Relaxed structures: SrMgZn

One point defect at a time was put into SrMgZn: Mg vacancy; Mg interstitial. The perfect cell has 27 atoms. Its lattice was held, and the atoms relaxed.

SrMgZn (P31m), relaxed in r2SCAN (VASP):
{"group": "P31m", "cell": {"a": 7.995, "c": 4.51}, "sites": [["Mg", "3c", 0, 0.2333, 0.5002], ["Sr", "3c", 0, 0.5856, 0.9999], ["Zn", "1a", 0, 0, 0.0005], ["Zn", "2b", "1/3", "2/3", 0.4996]]}

SrMgZn (P31m), relaxed in PBEsol (VASP):
{"group": "P31m", "cell": {"a": 7.894, "c": 4.467}, "sites": [["Mg", "3c", 0, 0.7638, 0.4999], ["Sr", "3c", 0, 0.4141, 0.0001], ["Zn", "1a", 0, 0, 0.9996], ["Zn", "2b", "1/3", "2/3", 0.5002]]}

A neutral Mg vacancy in SrMgZn (P31m), 27-atom cell, relaxed in r2SCAN (VASP):
26
Lattice="7.9948 0 4.5103 -3.9974 6.9237 4.5103 -3.9974 -6.9237 4.5103" pbc="T T T"
Mg -1.843 0 2.221
Mg 0.936 -1.666 2.295
Mg 0.936 1.666 2.295
Sr -1.694 -2.861 4.419
Sr 3.319 0 4.442
Sr -1.694 2.861 4.419
Zn -0.036 0 4.484
Zn 3.983 -2.311 6.71
Mg 0.918 -1.613 6.711
Mg -1.833 0 6.745
Mg 0.918 1.613 6.711
Zn 3.983 2.311 6.71
Zn -0.27 -4.364 6.82
Zn -3.911 -2.291 6.79
Zn -3.911 2.291 6.79
Zn -0.27 4.364 6.82
Sr 2.33 -4.082 8.976
Zn 0.149 0 8.965
Sr 3.355 0 8.985
Sr 2.33 4.082 8.976
Zn -7.858 0 9.067
Sr -4.625 0 9.127
Sr -1.678 -2.712 9.186
Sr -1.678 2.712 9.186
Mg 1.007 -1.554 11.28
Mg 1.007 1.554 11.28

A neutral Mg vacancy in SrMgZn (P31m), 27-atom cell, relaxed in PBEsol (VASP):
26
Lattice="7.8944 0 4.4666 -3.9472 6.8367 4.4666 -3.9472 -6.8367 4.4666" pbc="T T T"
Mg -1.852 0 2.208
Mg 0.925 -1.665 2.276
Mg 0.925 1.665 2.276
Sr -1.674 -2.822 4.386
Zn -0.033 0 4.44
Sr 3.299 0 4.38
Sr -1.674 2.822 4.386
Zn 3.937 -2.275 6.649
Mg 0.934 -1.603 6.637
Mg 0.934 1.603 6.637
Zn 3.937 2.275 6.649
Zn -3.882 -2.261 6.723
Mg -1.833 0 6.676
Zn -3.882 2.261 6.723
Zn -0.251 -4.319 6.754
Zn -0.251 4.319 6.754
Sr 2.3 -4.033 8.882
Zn 0.142 0 8.877
Sr 3.31 0 8.907
Sr 2.3 4.033 8.882
Zn -7.782 0 8.983
Sr -4.563 0 9.045
Sr -1.657 -2.675 9.094
Sr -1.657 2.675 9.094
Mg 1 -1.558 11.173
Mg 1 1.558 11.173

A neutral Mg interstitial in SrMgZn (P31m), 27-atom cell, relaxed in r2SCAN (VASP):
28
Lattice="7.9948 0 4.5103 -3.9974 6.9237 4.5103 -3.9974 -6.9237 4.5103" pbc="T T T"
Mg 1.102 -1.529 2.13
Mg -1.838 0.172 2.132
Mg 0.877 1.473 2.495
Mg -2.661 -4.642 4.441
Sr -1.215 -2.145 4.475
Sr 3.383 -0.13 4.589
Sr -1.767 2.84 4.59
Zn 0.249 0.383 4.805
Zn -0.367 -4.7 6.467
Zn -3.859 -2.694 6.472
Zn 3.955 2.278 6.812
Zn 0.023 4.542 6.805
Mg 1.036 -1.498 6.873
Mg -1.775 0.126 6.878
Zn 4.173 -2.533 6.982
Zn -4.24 2.327 6.982
Mg 1.008 1.703 7.062
Sr 2.085 -4.129 8.827
Sr -4.587 -0.276 8.828
Sr -1.7 -2.983 8.992
Zn -0.063 -0.167 9.015
Sr 3.42 -0.122 9.076
Sr -1.776 2.878 9.076
Sr 2.386 4.095 9.12
Mg 0.867 1.456 10.892
Mg 0.882 -1.735 11.23
Mg -1.906 -0.124 11.224
Zn -0.016 -0.063 13.439

A neutral Mg interstitial in SrMgZn (P31m), 27-atom cell, relaxed in PBEsol (VASP):
28
Lattice="7.8944 0 4.4666 -3.9472 6.8367 4.4666 -3.9472 -6.8367 4.4666" pbc="T T T"
Mg 1.084 -1.533 2.139
Mg -1.834 0.15 2.137
Mg 0.874 1.476 2.475
Mg -2.624 -4.589 4.373
Sr -1.201 -2.121 4.471
Sr 3.343 -0.121 4.549
Sr -1.741 2.816 4.549
Zn 0.236 0.377 4.76
Zn -0.33 -4.651 6.411
Zn -3.828 -2.629 6.412
Zn 3.915 2.247 6.743
Mg 1.055 -1.519 6.803
Mg -1.811 0.136 6.801
Zn 0.03 4.493 6.751
Zn 4.129 -2.489 6.914
Zn -4.179 2.308 6.921
Mg 1.002 1.694 6.994
Sr 2.06 -4.095 8.746
Sr -4.54 -0.286 8.75
Sr -1.675 -2.943 8.907
Zn -0.079 -0.169 8.905
Sr 3.373 -0.111 8.979
Sr -1.746 2.846 8.983
Sr 2.364 4.046 9.025
Mg 0.866 1.454 10.747
Mg 0.899 -1.731 11.105
Mg -1.913 -0.109 11.107
Zn -0.023 -0.078 13.307
